Relaxed structures: EuFe2P2

Films of EuFe2P2 with (101) faces were cut to different thicknesses. Each has the bulk's composition, and bare surfaces. The in-plane lattice was held at the bulk's, and all atoms relaxed.

EuFe2P2 (I4/mmm), spin-polarized, relaxed in r2SCAN (doubtful):
{"group": "I4/mmm", "cell": {"a": 3.758, "c": 11.6}, "sites": [["Eu", "2a", 0, 0, 0], ["Fe", "4d", 0, 0.5, 0.25], ["P", "4e", 0, 0, 0.3682]]}

The (101) surface of EuFe2P2 (I4/mmm), 3.5 Å film, spin-polarized, relaxed in PBEsol:
5
Lattice="5.6547 0.0001 0 -1.266 3.5657 0 0 0 15.5395" pbc="T T F"
P -0.144 1.956 6.458
Fe 1.381 0.49 7.007
Eu 3.123 3.116 7.77
Fe 0.475 2.176 8.533
P 2.001 0.71 9.082

The (101) surface of EuFe2P2 (I4/mmm), 3.5 Å film, spin-polarized, relaxed in r2SCAN:
5
Lattice="5.9966 0.1256 0 -1.2634 3.5583 0 0 0 15.5395" pbc="T T F"
P -0.195 1.934 6.45
Fe 1.421 0.504 6.984
Eu 3.381 3.204 7.77
Fe 0.607 2.219 8.556
P 2.223 0.789 9.09

The (101) surface of EuFe2P2 (I4/mmm), 7.1 Å film, spin-polarized, relaxed in PBEsol:
10
Lattice="5.6547 0.0001 0 -1.266 3.5657 0 0 0 19.0767" pbc="T T F"
P 0.131 2.054 6.504
Fe 1.529 0.543 7.047
Eu 3.13 3.119 7.555
Fe 0.351 2.132 8.706
P 1.938 0.688 9.138
P 4.307 1.529 9.939
Fe 0.239 0.085 10.37
Eu 1.849 2.664 11.521
Fe 4.716 1.674 12.03
P 0.459 0.163 12.573

The (101) surface of EuFe2P2 (I4/mmm), 7.1 Å film, spin-polarized, relaxed in r2SCAN (doubtful):
10
Lattice="5.9966 0.1256 0 -1.2634 3.5583 0 0 0 19.0767" pbc="T T F"
P -0.091 1.971 6.411
Fe 1.373 0.488 7.178
Eu 3.27 3.165 7.47
Fe 0.344 2.126 8.77
P 2.282 0.81 9.194
P 4.39 1.559 9.883
Fe 0.331 0.118 10.307
Eu 2.138 2.763 11.607
Fe 5.299 1.881 11.899
P 0.766 0.272 12.665

The (101) surface of EuFe2P2 (I4/mmm), 10.6 Å film, spin-polarized, relaxed in PBEsol:
15
Lattice="5.6547 0.0001 0 -1.266 3.5657 0 0 0 22.614" pbc="T T F"
P 0.099 2.043 6.484
Fe 1.511 0.537 7.011
Eu 3.134 3.12 7.585
Fe 0.326 2.123 8.688
P 1.907 0.677 9.087
P 4.364 1.549 10.025
Fe 0.289 0.103 10.427
Eu 1.857 2.667 11.307
Fe 4.69 1.665 12.187
P 0.615 0.218 12.589
P 3.072 1.091 13.527
Fe 3.387 3.21 13.926
Eu 0.579 2.213 15.029
Fe 3.468 1.231 15.603
P 3.614 3.291 16.13

The (101) surface of EuFe2P2 (I4/mmm), 10.6 Å film, spin-polarized, relaxed in r2SCAN (doubtful):
15
Lattice="5.9966 0.1256 0 -1.2634 3.5583 0 0 0 22.614" pbc="T T F"
P -0.457 1.841 6.365
Fe 1.107 0.393 6.966
Eu 3.123 3.112 7.675
Fe 0.199 2.074 8.574
P 1.903 0.676 9.059
P 4.646 1.65 10.067
Fe 0.274 0.097 10.409
Eu 2.028 2.723 11.307
Fe 5.046 1.792 12.205
P 0.673 0.239 12.547
P 3.416 1.213 13.555
Fe 3.857 3.373 14.04
Eu 0.933 2.335 14.939
Fe 4.213 1.496 15.648
P 4.513 3.606 16.249
